Relaxed structures: Sc3CoCu2

In Sc3CoCu2, every Cu atom was replaced by Mn or Ag. Each began in the structure of Sc3CoCu2, and the atoms and the lattice relaxed within its symmetry.

Sc3CoAg2 (P4/mmm), held on the lattice of Sc3CoCu2, relaxed in PBEsol (VASP):
{"group": "P4/mmm", "cell": {"a": 3.149, "c": 9.627}, "sites": [["Ag", "2h", 0.5, 0.5, 0.1779], ["Co", "1d", 0.5, 0.5, 0.5], ["Sc", "1a", 0, 0, 0], ["Sc", "2g", 0, 0, 0.3542]]}
